Relaxed structures: ReMoO6

Biaxial strain was applied to ReMoO6 in the (001) plane. Positive strain is tensile. The atoms and the rest of the lattice relaxed, so that the only stress is the imposed one.

ReMoO6 (P4/nmm), relaxed in r2SCAN:
{"group": "P4/nmm", "origin": 2, "cell": {"a": 5.29, "c": 7.724}, "sites": [["Mo", "2c", 0.25, 0.25, 0.221], ["O", "2c", 0.25, 0.25, 0.4982], ["O", "2c", 0.25, 0.25, 0.9934], ["O", "8j", 0.0027, 0.0027, 0.7502], ["Re", "2c", 0.25, 0.25, 0.7246]]}

ReMoO6 (P4/nmm), relaxed in PBE:
{"group": "P4/nmm", "origin": 2, "cell": {"a": 5.336, "c": 7.752}, "sites": [["Mo", "2c", 0.25, 0.25, 0.2242], ["O", "2c", 0.25, 0.25, 0.4991], ["O", "2c", 0.25, 0.25, 0.9945], ["O", "8j", 0.0025, 0.0025, 0.7504], ["Re", "2c", 0.25, 0.25, 0.7277]]}

ReMoO6 (P4/nmm), -1.5% biaxial strain in the (001) plane, relaxed in r2SCAN:
{"group": "P4/nmm", "origin": 2, "cell": {"a": 5.211, "c": 7.825}, "sites": [["Mo", "2c", 0.25, 0.25, 0.2141], ["O", "2c", 0.25, 0.25, 0.4964], ["O", "2c", 0.25, 0.25, 0.9909], ["O", "8j", 0.0022, 0.0022, 0.7499], ["Re", "2c", 0.25, 0.25, 0.7186]]}

ReMoO6 (P4/nmm), -1.5% biaxial strain in the (001) plane, relaxed in PBE:
{"group": "P4/nmm", "origin": 2, "cell": {"a": 5.254, "c": 7.879}, "sites": [["Mo", "2c", 0.25, 0.25, 0.2156], ["O", "2c", 0.25, 0.25, 0.4978], ["O", "2c", 0.25, 0.25, 0.9922], ["O", "8j", 0.0021, 0.0021, 0.7502], ["Re", "2c", 0.25, 0.25, 0.7205]]}

ReMoO6 (P4/nmm), -3% biaxial strain in the (001) plane, relaxed in r2SCAN:
{"group": "P4/nmm", "origin": 2, "cell": {"a": 5.131, "c": 8.125}, "sites": [["Mo", "2c", 0.25, 0.25, 0.2014], ["O", "2c", 0.25, 0.25, 0.4979], ["O", "2c", 0.25, 0.25, 0.99], ["O", "8j", 0.0018, 0.0018, 0.7501], ["Re", "2c", 0.25, 0.25, 0.7085]]}

ReMoO6 (P4/nmm), -3% biaxial strain in the (001) plane, relaxed in PBE:
{"group": "P4/nmm", "origin": 2, "cell": {"a": 5.174, "c": 8.18}, "sites": [["Mo", "2c", 0.25, 0.25, 0.2033], ["O", "2c", 0.25, 0.25, 0.5002], ["O", "2c", 0.25, 0.25, 0.9914], ["O", "8j", 0.0015, 0.0015, 0.7506], ["Re", "2c", 0.25, 0.25, 0.7116]]}

ReMoO6 (P4/nmm), -4.5% biaxial strain in the (001) plane, relaxed in r2SCAN:
{"group": "P4/nmm", "origin": 2, "cell": {"a": 5.052, "c": 8.938}, "sites": [["Mo", "2c", 0.25, 0.25, 0.1894], ["O", "2c", 0.25, 0.25, 0.001], ["O", "2c", 0.25, 0.25, 0.5102], ["O", "8j", 0.002, 0.002, 0.7512], ["Re", "2c", 0.25, 0.25, 0.6987]]}

ReMoO6 (P4/nmm), -4.5% biaxial strain in the (001) plane, relaxed in PBE:
{"group": "P4/nmm", "origin": 2, "cell": {"a": 5.094, "c": 9.704}, "sites": [["Mo", "2c", 0.25, 0.25, 0.1892], ["O", "2c", 0.25, 0.25, 0.0152], ["O", "2c", 0.25, 0.25, 0.5296], ["O", "8j", 0.0022, 0.0022, 0.7546], ["Re", "2c", 0.25, 0.25, 0.7042]]}

ReMoO6 (P4/nmm), -4.5% biaxial strain in the (001) plane, other dimensions held, relaxed in r2SCAN:
{"group": "P4/nmm", "origin": 2, "cell": {"a": 5.052, "c": 7.722}, "sites": [["Mo", "2c", 0.25, 0.25, 0.2046], ["O", "2c", 0.25, 0.25, 0.4853], ["O", "2c", 0.25, 0.25, 0.9803], ["O", "8j", 0.0013, 0.0013, 0.7481], ["Re", "2c", 0.25, 0.25, 0.7085]]}

ReMoO6 (P4/nmm), -4.5% biaxial strain in the (001) plane, other dimensions held, relaxed in PBE:
{"group": "P4/nmm", "origin": 2, "cell": {"a": 5.094, "c": 7.757}, "sites": [["Mo", "2c", 0.25, 0.25, 0.2069], ["O", "2c", 0.25, 0.25, 0.4867], ["O", "2c", 0.25, 0.25, 0.9818], ["O", "8j", 0.0011, 0.0011, 0.7485], ["Re", "2c", 0.25, 0.25, 0.711]]}
